Relaxed structures: ZrNbN2

One point defect at a time was put into ZrNbN2: N vacancy; Nb vacancy; Zr-on-Nb antisite. The perfect cell has 36 atoms. Its lattice was held, and the atoms relaxed.

ZrNbN2 (P-6m2), relaxed in PBE (VASP):
{"group": "P-6m2", "cell": {"a": 3.07, "c": 5.571}, "sites": [["N", "2g", 0, 0, 0.2608], ["Nb", "1d", "1/3", "2/3", 0.5], ["Zr", "1e", "2/3", "1/3", 0]]}

A neutral N vacancy in ZrNbN2 (P-6m2), 36-atom cell, relaxed in PBE (VASP):
{"group": "R3m", "cell": {"a": 9.21, "c": 16.712}, "sites": [["N", "3a", 0, 0, 0.087], ["N", "3a", 0, 0, 0.2462], ["N", "3a", 0, 0, 0.42], ["N", "3a", 0, 0, 0.5805], ["N", "3a", 0, 0, 0.7581], ["N", "18c", 0.0002, 0.3328, 0.0864], ["N", "18c", 0.0015, 0.3335, 0.2461], ["Nb", "9b", 0.2195, 0.4391, 0.5007], ["Nb", "9b", 0.2219, 0.4439, 0.8329], ["Nb", "9b", 0.2221, 0.111, 0.5002], ["Zr", "9b", 0.1096, 0.5548, 0.6657], ["Zr", "9b", 0.1103, 0.5552, 0.3342], ["Zr", "9b", 0.1106, 0.5553, 0.9997]]}

A neutral Nb vacancy in ZrNbN2 (P-6m2), 36-atom cell, relaxed in PBE (VASP):
{"group": "R3m", "cell": {"a": 9.21, "c": 16.712}, "sites": [["N", "9b", 0.0949, 0.5475, 0.3061], ["N", "9b", 0.0965, 0.5483, 0.4698], ["N", "9b", 0.1091, 0.5546, 0.9775], ["N", "9b", 0.1102, 0.2205, 0.9744], ["N", "9b", 0.1106, 0.5553, 0.8023], ["N", "9b", 0.1109, 0.2218, 0.4694], ["Nb", "3a", 0, 0, 0.0549], ["Nb", "3a", 0, 0, 0.3901], ["Nb", "18c", 0.0057, 0.335, 0.7223], ["Zr", "9b", 0.2165, 0.1083, 0.5607], ["Zr", "9b", 0.2171, 0.1085, 0.8828], ["Zr", "9b", 0.2178, 0.1089, 0.2232]]}

A neutral Zr-on-Nb antisite in ZrNbN2 (P-6m2), 36-atom cell, relaxed in PBE (VASP):
{"group": "R3m", "cell": {"a": 9.21, "c": 16.712}, "sites": [["N", "9b", 0.106, 0.553, 0.4696], ["N", "9b", 0.106, 0.553, 0.3079], ["N", "9b", 0.1106, 0.2212, 0.4688], ["N", "9b", 0.1107, 0.2214, 0.9755], ["N", "9b", 0.1108, 0.2216, 0.3093], ["N", "9b", 0.1108, 0.2217, 0.1356], ["Nb", "3a", 0, 0, 0.0558], ["Nb", "3a", 0, 0, 0.3888], ["Nb", "18c", 0.0005, 0.3356, 0.7222], ["Zr", "3a", 0, 0, 0.722], ["Zr", "9b", 0.2219, 0.4437, 0.2226], ["Zr", "9b", 0.2219, 0.4438, 0.5549], ["Zr", "9b", 0.222, 0.4439, 0.8892]]}
